Relaxed structures: CdZn4S3Se2

In CdZn4S3Se2, one Se atom in 6 (site 2 of 2) was replaced by P, As or Br. All runs used one cell of 30 atoms, in which the atoms and the lattice relaxed.

CdZn4S3Se2 (Cm), relaxed in LDA (VASP):
{"group": "Cm", "cell": {"a": 6.725, "b": 3.884, "c": 16.155, "beta": 97.99}, "sites": [["Cd", "2a", 0.1337, 0, 0.4], ["S", "2a", 0.0812, 0, 0.2444], ["S", "2a", 0.2169, 0, 0.6498], ["S", "2a", 0.4881, 0, 0.4629], ["Se", "2a", 0.183, 0.5, 0.0496], ["Se", "2a", 0.4486, 0.5, 0.8464], ["Zn", "2a", 0.0357, 0.5, 0.6064], ["Zn", "2a", 0.2333, 0.5, 0.2009], ["Zn", "2a", 0.2643, 0, 0.7931], ["Zn", "2a", 0.4986, 0.5, 0.9966]]}

CdZn4S3Se2 (Cm), relaxed in MS2 (GPAW):
{"group": "Cm", "cell": {"a": 6.831, "b": 3.944, "c": 16.399, "beta": 97.99}, "sites": [["Cd", "2a", 0.3666, 0.5, 0.5999], ["S", "2a", 0.0124, 0.5, 0.5372], ["S", "2a", 0.2831, 0.5, 0.3497], ["S", "2a", 0.4185, 0.5, 0.7557], ["Se", "2a", 0.0514, 0, 0.1535], ["Se", "2a", 0.317, 0, 0.9509], ["Zn", "2a", 0.0012, 0, 0.0034], ["Zn", "2a", 0.2355, 0.5, 0.2061], ["Zn", "2a", 0.2666, 0, 0.8001], ["Zn", "2a", 0.4643, 0, 0.3934]]}

CdZn4S3Se2 (Cm), relaxed in vdW-DF-cx (SIESTA):
{"group": "Cm", "cell": {"a": 6.822, "b": 3.94, "c": 16.363, "beta": 97.98}, "sites": [["Cd", "2a", 0.3665, 0.5, 0.6], ["S", "2a", 0.0124, 0.5, 0.5378], ["S", "2a", 0.2839, 0.5, 0.3515], ["S", "2a", 0.4185, 0.5, 0.7553], ["Se", "2a", 0.0514, 0, 0.1537], ["Se", "2a", 0.3164, 0, 0.9493], ["Zn", "2a", 0.0008, 0, 0.0027], ["Zn", "2a", 0.2361, 0.5, 0.2083], ["Zn", "2a", 0.2659, 0, 0.7972], ["Zn", "2a", 0.4648, 0, 0.3942]]}

P substituting for Se (site 2 of 2) in CdZn4S3Se2 (Cm), 1 in 6, relaxed in LDA (VASP):
30
Lattice="-5.7861 -3.3406 -0.0001 -0.0002 -6.6808 -0.0001 1.929 1.1137 16.0446" pbc="T T T"
Zn -3.861 -6.683 0.067
Zn -1.932 -3.342 0.068
Zn -0.003 -0.002 0.174
P 0 0 2.432
Se -3.859 -6.681 2.473
Se -1.929 -3.341 2.473
Zn -1.827 -5.627 3.305
Zn -3.96 -2.286 3.306
Zn -0.001 -2.109 3.305
S -1.931 -5.563 5.602
S -3.85 -2.223 5.602
S 0.002 -2.231 5.603
Zn 0.002 -4.46 6.309
Zn -3.861 -4.449 6.309
Zn -1.921 -1.109 6.309
S -3.855 -4.452 8.603
S 0.003 -4.452 8.603
S -1.925 -1.112 8.604
Cd -1.926 -5.565 9.633
Cd -3.854 -2.225 9.633
Cd 0.004 -2.225 9.633
S -1.93 -5.568 12.119
S -3.859 -2.228 12.119
S -0.001 -2.228 12.119
Zn -3.859 -6.682 12.83
Zn -1.93 -3.341 12.83
Zn -0.002 -0.001 12.83
Se -3.86 -6.697 15.246
Se -1.944 -3.335 15.246
Se 0.01 0.006 15.246

P substituting for Se (site 2 of 2) in CdZn4S3Se2 (Cm), 1 in 6, relaxed in vdW-DF-cx (SIESTA):
30
Lattice="-5.868 -3.3879 -0.0007 -0.0011 -6.7738 -0.0004 1.9575 1.1301 16.2591" pbc="T T T"
Zn -3.912 -6.774 0.07
Zn -1.956 -3.387 0.07
Zn -0.001 0 0.16
P -0.003 -0.002 2.447
Se -3.917 -6.777 2.517
Se -1.96 -3.389 2.518
Zn -1.84 -5.718 3.372
Zn -4.037 -2.331 3.372
Zn -0.006 -2.121 3.372
S -1.959 -5.64 5.693
S -3.903 -2.254 5.694
S 0.003 -2.263 5.694
Zn -3.916 -4.511 6.401
Zn 0.002 -4.522 6.402
Zn -1.946 -1.123 6.402
S -3.911 -4.516 8.728
S 0.001 -4.515 8.728
S -1.954 -1.128 8.729
Cd -1.955 -5.644 9.759
Cd -3.91 -2.257 9.757
Cd 0.002 -2.257 9.759
S -1.955 -5.644 12.273
S -3.91 -2.258 12.271
S 0.001 -2.257 12.274
Zn -3.911 -6.774 12.974
Zn -1.955 -3.386 12.974
Zn 0.003 0.002 12.973
Se -3.911 -6.786 15.432
Se -1.965 -3.38 15.432
Se 0.013 0.008 15.431

As substituting for Se (site 2 of 2) in CdZn4S3Se2 (Cm), 1 in 6, relaxed in LDA (VASP):
30
Lattice="-5.7993 -3.3482 -0.0005 -0.0002 -6.6962 -0.0003 1.9342 1.1167 16.0965" pbc="T T T"
Zn -3.87 -6.698 0.053
Zn -1.936 -3.35 0.053
Zn -0.004 -0.002 0.081
As -0.001 -0.001 2.423
Se -3.868 -6.696 2.472
Se -1.934 -3.35 2.472
Zn -1.886 -5.609 3.355
Zn -3.915 -2.26 3.351
Zn -0.001 -2.177 3.355
S -1.94 -5.573 5.647
S -3.854 -2.225 5.643
S 0.003 -2.241 5.647
Zn -3.872 -4.457 6.349
Zn 0.004 -4.473 6.349
Zn -1.924 -1.111 6.35
S -3.865 -4.457 8.642
S 0.007 -4.467 8.642
S -1.931 -1.115 8.643
Cd -1.931 -5.577 9.659
Cd -3.861 -2.229 9.676
Cd 0.004 -2.232 9.659
S -1.933 -5.58 12.145
S 0 -2.232 12.145
S -3.866 -2.232 12.161
Zn -3.867 -6.689 12.857
Zn -1.927 -3.352 12.857
Zn -0.006 -0.003 12.856
Se -3.868 -6.696 15.274
Se -1.933 -3.35 15.274
Se -0.004 -0.002 15.273

As substituting for Se (site 2 of 2) in CdZn4S3Se2 (Cm), 1 in 6, relaxed in vdW-DF-cx (SIESTA):
30
Lattice="-5.8792 -3.3943 -0.0005 -0.0006 -6.7877 -0.0002 1.9607 1.132 16.3299" pbc="T T T"
Zn -0.002 -0.001 0.043
Zn -3.919 -6.787 0.054
Zn -1.958 -3.394 0.054
As -0.005 -0.003 2.427
Se -3.925 -6.788 2.517
Se -1.963 -3.398 2.517
Zn -1.902 -5.697 3.431
Zn -3.986 -2.301 3.423
Zn -0.006 -2.192 3.431
S -3.907 -2.256 5.743
S -1.968 -5.65 5.75
S 0.002 -2.273 5.751
Zn -3.927 -4.516 6.456
Zn 0.004 -4.536 6.456
Zn -1.951 -1.126 6.457
S -3.922 -4.517 8.78
S 0.006 -4.531 8.78
S -1.963 -1.133 8.781
Cd -1.962 -5.655 9.796
Cd -3.917 -2.262 9.824
Cd 0 -2.265 9.797
S -1.957 -5.654 12.309
S -3.916 -2.261 12.338
S 0.004 -2.261 12.31
Zn -3.916 -6.777 13.016
Zn -1.948 -3.396 13.017
Zn -0.004 -0.002 13.014
Se -3.917 -6.779 15.474
Se -1.95 -3.396 15.474
Se -0.008 -0.005 15.473

Br substituting for Se (site 2 of 2) in CdZn4S3Se2 (Cm), 1 in 6, relaxed in LDA (VASP):
30
Lattice="-5.8635 -3.3853 0.0009 -0.0004 -6.77 0.0005 1.9526 1.1273 16.1569" pbc="T T T"
Zn -3.907 -6.769 0.02
Zn -1.952 -3.383 0.019
Se -3.912 -6.771 2.456
Se -1.957 -3.387 2.455
Br -0.003 -0.002 2.474
Zn -2.091 -5.567 3.443
Zn -0.003 -2.412 3.442
Zn -3.779 -2.182 3.44
S -1.944 -5.647 5.692
S -3.919 -2.263 5.69
S 0 -2.244 5.692
Zn -3.899 -4.519 6.405
Zn 0 -4.502 6.405
Zn -1.965 -1.134 6.405
S -3.91 -4.514 8.69
S -0.001 -4.514 8.689
S -1.96 -1.132 8.689
Cd -1.956 -5.644 9.697
Cd -3.913 -2.259 9.705
Cd -0.003 -2.257 9.696
S -1.956 -5.643 12.206
S -3.91 -2.258 12.217
S -0.001 -2.257 12.206
Zn -3.911 -6.766 12.858
Zn -1.952 -3.388 12.858
Zn -0.006 -0.003 12.857
Se -3.909 -6.748 15.337
Se -1.935 -3.396 15.337
Se -0.018 -0.01 15.337
Zn -3.907 -2.256 15.996

Br substituting for Se (site 2 of 2) in CdZn4S3Se2 (Cm), 1 in 6, relaxed in MS2 (GPAW):
30
Lattice="-5.9591 -3.4405 0.0004 -0.0003 -6.8805 0.0002 1.9856 1.1464 16.4354" pbc="T T T"
Zn -3.973 -6.881 0.009
Zn -1.986 -3.44 0.009
Se -3.975 -6.882 2.492
Se -1.989 -3.442 2.491
Br -0.003 -0.002 2.514
Zn -2.15 -5.642 3.503
Zn -0.003 -2.481 3.503
Zn -3.815 -2.203 3.501
S -1.977 -5.738 5.783
S -3.981 -2.298 5.781
S 0.001 -2.283 5.783
Zn -3.961 -4.593 6.528
Zn 0.001 -4.574 6.528
Zn -1.998 -1.154 6.527
S -3.974 -4.585 8.846
S 0.001 -4.589 8.845
S -1.99 -1.149 8.845
Cd -1.988 -5.735 9.869
Cd -3.974 -2.294 9.881
Cd -0.001 -2.294 9.869
S -1.985 -5.733 12.42
S -3.972 -2.293 12.435
S 0.001 -2.293 12.419
Zn -3.972 -6.873 13.08
Zn -1.98 -3.443 13.08
Zn -0.005 -0.003 13.08
Se -3.973 -6.856 15.604
Se -1.965 -3.453 15.603
Se -0.022 -0.013 15.603
Zn -3.973 -2.294 16.219
